Trigonal Ti3NbCo4 from first principles

This crystal was modelled from Ti3TaCo4 (R-3m) by replacing Ta by Nb.

Structure relaxed by PBEsol in the program VASP. Relaxed separately: the machine-learned potential PET-OMat-S, r2SCAN (VASP) and BEEF-vdW (VASP).

Computing times, on virtual CPUs of a shared Intel Xeon server
Method | k-points | One run
PBEsol (VASP) | 10×10×10 | not given
BEEF-vdW (VASP) | 10×10×10 | not given
r2SCAN (VASP) | 10×10×10 | not given
PET-OMat-S | n/a | under 1 s on 1 CPU
PBEsol+DMFT (w2dynamics) | 10×10×10 | 11 min on 16 CPUs
One run is the wall time to compute the 8-atom cell from scratch, at fixed geometry with those k-points, plus any analysis of its bands, orbitals and charges, which differs between methods. DMFT's k-points and times are for primitive cells, which can have fewer atoms, and one run covers its bands and all the iterations of its loop.

A machine-learned potential finds that this structure, once disturbed, distorts and gains at least 7 meV per atom. BEEF-vdW is a GGA with nonlocal correlation for dispersion forces, fitted with surface chemistry in mind. The density of states is a broadened average over interpolated bands, and can be 20% or more from the value at the Fermi level itself. The spins were started parallel, and another order may lie lower. The k-mesh alone can make changes of about 3% in the density of states, so its trend here is hardly resolved.

data_Ti3NbCo4
_symmetry_space_group_name_H-M 'R-3m'
_symmetry_Int_Tables_number 166
_cell_length_a 4.101
_cell_length_b 4.101
_cell_length_c 21.221
_cell_angle_alpha 90
_cell_angle_beta 90
_cell_angle_gamma 120
loop_
_atom_site_label
_atom_site_fract_x
_atom_site_fract_y
_atom_site_fract_z
Ti1 0 0 0
Ti2 0 0 0.2481
Co1 0 0 0.1126
Co2 0 0 0.3715
Nb1 0 0 0.5

Formation energy (eV/atom): PBEsol gives −0.326, PET-OMat-S gives −0.299, BEEF-vdW gives −0.283
Spin moment per atom (μB): PBEsol gives 0.08, r2SCAN gives 0.60, BEEF-vdW gives 0.15
Volume per atom (Å³): PBEsol gives 12.88, PET-OMat-S gives 13.50, BEEF-vdW gives 13.50
Bulk modulus (GPa): PET-OMat-S gives 168
Density of states at E_F (states/eV per atom): PBEsol gives 1.00, r2SCAN gives 0.67, BEEF-vdW gives 0.99

It has no band gap in PBEsol, and the states at the Fermi level are mainly Co d and Ti d. Dynamical mean-field theory (PBEsol+DMFT in w2dynamics; U = 7.3 eV and J = 0.88 eV on Co d; U = 3 eV and J = 0.48 eV on Nb d; U = 3.7 eV and J = 0.57 eV on Ti d) describes the paramagnet at 600 K. Such results depend on U and J. The paramagnet is a Fermi liquid. It has a mass enhancement of 1.4 and no large unscreened d moment.

At 0 K, PET-OMat-S finds it unstable, with imaginary vibration in a supercell of 32 atoms (down to 36i cm⁻¹).